Relaxed structures from a DFT study of β-Ga2O3 (C2/m) with Nb on 8.33% of the Ga sites (3.2×10²¹ cm⁻³); periodic array of neutral dopants, site beside 6 O, at the undoped r2SCAN lattice

They can include metastable forms, forms that only their symmetry keeps from distorting, and reference structures, such as a clean host or a free molecule. Many lattices were held, and may come from another functional.

A doped cell (11 Ga, 1 Nb and 18 O atoms, net moment 1.6 μB), relaxed in r2SCAN on the undoped crystal's lattice:
30
Lattice="-1.3886 0 5.6408 6.1282 4.5596 0.0024 -6.1282 4.5596 -0.0024" pbc="T T T"
O 2.163 3.04 0.246
O -4.1 4.562 0.349
O 2.028 6.077 0.352
Ga -2.109 7.599 0.988
Ga -2.22 1.53 1.065
Ga -2.22 4.549 1.065
O -0.337 1.531 1.409
O -0.337 4.549 1.409
O -0.266 7.599 1.395
Ga -5.428 4.578 1.663
Ga 0.701 6.061 1.665
Nb 0.968 3.04 1.764
O -2.606 3.04 2.226
O 3.473 4.516 2.195
O -2.655 6.123 2.192
O -4.926 4.56 3.429
O 1.203 6.079 3.432
O 1.347 3.04 3.606
Ga -2.093 3.04 3.994
Ga 4.053 4.57 3.957
Ga -2.075 6.069 3.955
O -1.053 1.529 4.244
O -1.053 4.551 4.244
O -1.081 7.599 4.242
Ga 0.856 4.615 4.63
Ga -5.272 6.024 4.628
Ga 0.826 7.599 4.58
O -3.434 3.04 5.296
O 2.768 4.604 5.314
O -3.36 6.035 5.311

A doped cell (11 Ga, 1 Nb and 18 O atoms, net moment 1.8 μB), relaxed in r2SCAN on the undoped crystal's lattice:
30
Lattice="-1.3886 0 5.6408 6.1282 4.5596 0.0024 -6.1282 4.5596 -0.0024" pbc="T T T"
O 1.977 3.04 0.315
O -4.1 4.551 0.324
O 2.028 6.088 0.326
Ga -2.203 1.561 1.036
Ga -2.203 4.518 1.036
Nb -2.187 7.599 1.085
O -0.294 1.509 1.398
O -0.294 4.571 1.398
O -0.193 7.599 1.385
Ga 0.678 3.04 1.672
Ga -5.358 4.588 1.672
Ga 0.77 6.052 1.675
O -2.587 3.04 2.208
O 3.475 4.69 2.262
O -2.653 5.949 2.259
O 1.219 3.04 3.436
O -4.964 4.546 3.447
O 1.165 6.093 3.45
Ga -2.098 3.04 3.975
Ga 4.027 4.597 4
Ga -2.101 6.042 3.998
O -1.14 7.599 4.233
O -1.082 1.536 4.268
O -1.082 4.544 4.268
Ga 0.809 1.508 4.576
Ga 0.809 4.572 4.576
Ga 0.787 7.599 4.597
O -3.421 3.04 5.289
O 2.695 4.658 5.29
O -3.434 5.981 5.287
